Relaxed structures: Ga3Al2N2P3

In Ga3Al2N2P3, a fraction x of the P atoms was replaced by Sb. Every composition used one cell of 10 atoms with 3 of these sites, and the atoms and the lattice relaxed.

Ga3Al2N2SbP2 (Cm), relaxed in PBEsol (VASP):
{"group": "Cm", "cell": {"a": 19.228, "b": 3.576, "c": 5.144, "beta": 105.4}, "sites": [["Al", "2a", 0.1023, 0.5, 0.6758], ["Al", "2a", 0.3798, 0, 0.2736], ["Ga", "2a", 0.0288, 0, 0.0231], ["Ga", "2a", 0.2004, 0, 0.1681], ["Ga", "2a", 0.2886, 0.5, 0.8369], ["N", "2a", 0.1104, 0, 0.859], ["N", "2a", 0.2871, 0, 0.0325], ["P", "2a", 0.0054, 0.5, 0.2741], ["P", "2a", 0.1941, 0.5, 0.4465], ["Sb", "2a", 0.4032, 0.5, 0.6605]]}

Ga3Al2N2Sb2P (Cm), relaxed in PBEsol (VASP):
{"group": "Cm", "cell": {"a": 19.527, "b": 3.6, "c": 5.446, "beta": 106.04}, "sites": [["Al", "2a", 0.0908, 0.5, 0.5008], ["Al", "2a", 0.3813, 0, 0.4718], ["Ga", "2a", 0.0277, 0, 0.0202], ["Ga", "2a", 0.2003, 0, 0.2901], ["Ga", "2a", 0.3002, 0.5, 0.7394], ["N", "2a", 0.1031, 0, 0.3531], ["N", "2a", 0.2932, 0, 0.5504], ["P", "2a", 0.0029, 0.5, 0.7347], ["Sb", "2a", 0.1937, 0.5, 0.9376], ["Sb", "2a", 0.4068, 0.5, 0.1518]]}
